Trigonal Cd2ZrN2 from first principles

Cd2ZrN2 was modelled from Mg2ZrN2 (P-3m1) by replacing Mg by Cd.

How was it computed?
We optimised the atoms and lattice with plane-wave r2SCAN in our DFT code, keeping the symmetry. For comparison we relaxed it with the hybrid HSE06 (our DFT code), PBEsol (our DFT code) and the machine-learned potential PET-OMAD-S.

Computing times, on virtual CPUs of a shared AMD EPYC server
Method | k-points | One run
r2SCAN (our DFT code) | 13×13×5 | 45 s on 1 CPU
r2SCAN (VASP) | 13×13×5 | not given
PBEsol (our DFT code) | 13×13×5 | 26 s on 1 CPU
r2SCAN+SOC (our DFT code) | 13×13×5 | 67 s on 1 CPU
HSE06 (our DFT code) | 12×12×5 | 36 s on 6 CPUs
HISS (our DFT code) | 12×12×5 | 37 s on 6 CPUs
PET-OMAD-S | n/a | under 1 s on 1 CPU
One run is the wall time to compute the 5-atom cell from scratch, at fixed geometry with those k-points, plus any analysis of its bands, orbitals and charges, which differs between methods.

A machine-learned potential finds that this structure, once disturbed, distorts and gains at least 35 meV per atom.

Where are the atoms?
The crystal is trigonal (P-3m1). Its primitive cell in extended XYZ format, in Å:
5
Lattice="3.3084 0 0 -1.6542 2.8651 0 0 0 7.8072" pbc="T T T"
N 0 1.91 6.656
N 1.654 0.955 1.151
Cd 0 1.91 2.747
Cd 1.654 0.955 5.061
Zr 0 0 0

Zr has 6 N at 2.23 Å; Cd has 3 N at 2.49 Å.

What does the calculation predict?
Property | Method and value
Formation energy (eV/atom) | r2SCAN gives −0.675, HSE06 gives −0.562, PBEsol gives −0.594, PET-OMAD-S gives −0.609
Volume per atom (Å³) | r2SCAN gives 14.80, HSE06 gives 14.77, PBEsol gives 14.46, PET-OMAD-S gives 14.46
Highest TO phonon at Γ (cm⁻¹) | r2SCAN gives 584, HSE06 gives 598, PBEsol gives 568, PET-OMAD-S gives 564

It has no band gap in r2SCAN. It has none in HSE06 or HISS either. Local-orbital LDA in the program SIESTA disagrees on the formation energy, giving −0.945 eV/atom.

What is known of its stability?
At 0 K, r2SCAN finds no imaginary vibration at the zone centre, though PBEsol finds it unstable against strain.